Relaxed structures: Sr2Zn3Al5

One point defect at a time was put into Sr2Zn3Al5: Zn-on-Al antisite (site 2 of 4); Al vacancy (site 3 of 4); Al-on-Zn antisite (4-fold site). The perfect cell has 30 atoms. Its lattice was held, and the atoms relaxed.

A neutral Zn-on-Al antisite (site 2 of 4) in Sr2Zn3Al5 (P-4m2), 30-atom cell, relaxed in r2SCAN (VASP):
{"group": "C222", "cell": {"a": 6.137, "b": 18.41, "c": 11.157}, "sites": [["Al", "2b", 0, 0.5, 0], ["Al", "2d", 0, 0, 0.5], ["Al", "4g", 0, 0.1658, 0], ["Al", "4h", 0, 0.1665, 0.5], ["Al", "4h", 0, 0.3328, 0.5], ["Al", "4k", 0.25, 0.25, 0.3577], ["Al", "8l", 0.2449, 0.4181, 0.6396], ["Sr", "4k", 0.25, 0.25, 0.7559], ["Sr", "8l", 0.2482, 0.0835, 0.2452], ["Zn", "2a", 0, 0, 0], ["Zn", "2c", 0, 0.5, 0.5], ["Zn", "4g", 0, 0.3343, 0], ["Zn", "4k", 0.25, 0.25, 0.1265], ["Zn", "8l", 0.2496, 0.4171, 0.8707]]}

A neutral Zn-on-Al antisite (site 2 of 4) in Sr2Zn3Al5 (P-4m2), 30-atom cell, relaxed in PBEsol (VASP):
{"group": "C222", "cell": {"a": 6.095, "b": 18.284, "c": 11.076}, "sites": [["Al", "2b", 0, 0.5, 0], ["Al", "2d", 0, 0, 0.5], ["Al", "4g", 0, 0.1661, 0], ["Al", "4h", 0, 0.1662, 0.5], ["Al", "4h", 0, 0.333, 0.5], ["Al", "4k", 0.25, 0.25, 0.3558], ["Al", "8l", 0.2439, 0.4184, 0.6418], ["Sr", "4k", 0.25, 0.25, 0.7555], ["Sr", "8l", 0.2477, 0.0835, 0.2449], ["Zn", "2a", 0, 0, 0], ["Zn", "2c", 0, 0.5, 0.5], ["Zn", "4g", 0, 0.3339, 0], ["Zn", "4k", 0.25, 0.25, 0.1266], ["Zn", "8l", 0.2495, 0.4168, 0.8713]]}

A neutral Al vacancy (site 3 of 4) in Sr2Zn3Al5 (P-4m2), 30-atom cell, relaxed in r2SCAN (VASP):
{"group": "C222", "cell": {"a": 6.137, "b": 18.41, "c": 11.157}, "sites": [["Al", "2b", 0, 0.5, 0], ["Al", "2c", 0, 0.5, 0.5], ["Al", "4g", 0, 0.1626, 0], ["Al", "4h", 0, 0.1704, 0.5], ["Al", "4h", 0, 0.3312, 0.5], ["Al", "4k", 0.25, 0.25, 0.3544], ["Al", "8l", 0.2384, 0.0819, 0.6311], ["Sr", "4k", 0.25, 0.25, 0.7584], ["Sr", "8l", 0.244, 0.4161, 0.2466], ["Zn", "2a", 0, 0, 0], ["Zn", "4g", 0, 0.3379, 0], ["Zn", "4k", 0.25, 0.25, 0.1219], ["Zn", "8l", 0.2457, 0.0813, 0.8656]]}

A neutral Al vacancy (site 3 of 4) in Sr2Zn3Al5 (P-4m2), 30-atom cell, relaxed in PBEsol (VASP):
{"group": "C222", "cell": {"a": 6.095, "b": 18.284, "c": 11.076}, "sites": [["Al", "2b", 0, 0.5, 0], ["Al", "2c", 0, 0.5, 0.5], ["Al", "4g", 0, 0.1624, 0], ["Al", "4h", 0, 0.1711, 0.5], ["Al", "4h", 0, 0.3328, 0.5], ["Al", "4k", 0.25, 0.25, 0.3523], ["Al", "8l", 0.2287, 0.079, 0.6309], ["Sr", "4k", 0.25, 0.25, 0.7578], ["Sr", "8l", 0.2402, 0.4155, 0.2456], ["Zn", "2a", 0, 0, 0], ["Zn", "4g", 0, 0.3377, 0], ["Zn", "4k", 0.25, 0.25, 0.1216], ["Zn", "8l", 0.2448, 0.0809, 0.865]]}

A neutral Al-on-Zn antisite (4-fold site) in Sr2Zn3Al5 (P-4m2), 30-atom cell, relaxed in r2SCAN (VASP):
{"group": "C222", "cell": {"a": 6.137, "b": 18.41, "c": 11.157}, "sites": [["Al", "2a", 0, 0, 0], ["Al", "2b", 0, 0.5, 0], ["Al", "2c", 0, 0.5, 0.5], ["Al", "2d", 0, 0, 0.5], ["Al", "4g", 0, 0.1663, 0], ["Al", "4h", 0, 0.1672, 0.5], ["Al", "4h", 0, 0.3328, 0.5], ["Al", "4k", 0.25, 0.25, 0.3571], ["Al", "8l", 0.2499, 0.4164, 0.6413], ["Sr", "4k", 0.25, 0.25, 0.7562], ["Sr", "8l", 0.2498, 0.4167, 0.2457], ["Zn", "4g", 0, 0.3343, 0], ["Zn", "4k", 0.25, 0.25, 0.1275], ["Zn", "8l", 0.2492, 0.4162, 0.8695]]}

A neutral Al-on-Zn antisite (4-fold site) in Sr2Zn3Al5 (P-4m2), 30-atom cell, relaxed in PBEsol (VASP):
{"group": "C222", "cell": {"a": 6.095, "b": 18.284, "c": 11.076}, "sites": [["Al", "2a", 0, 0, 0], ["Al", "2b", 0, 0.5, 0], ["Al", "2c", 0, 0.5, 0.5], ["Al", "2d", 0, 0, 0.5], ["Al", "4g", 0, 0.1665, 0], ["Al", "4h", 0, 0.1672, 0.5], ["Al", "4h", 0, 0.3328, 0.5], ["Al", "4k", 0.25, 0.25, 0.3549], ["Al", "8l", 0.2498, 0.4163, 0.6434], ["Sr", "4k", 0.25, 0.25, 0.7558], ["Sr", "8l", 0.25, 0.4167, 0.2458], ["Zn", "4g", 0, 0.334, 0], ["Zn", "4k", 0.25, 0.25, 0.1272], ["Zn", "8l", 0.2482, 0.416, 0.8701]]}
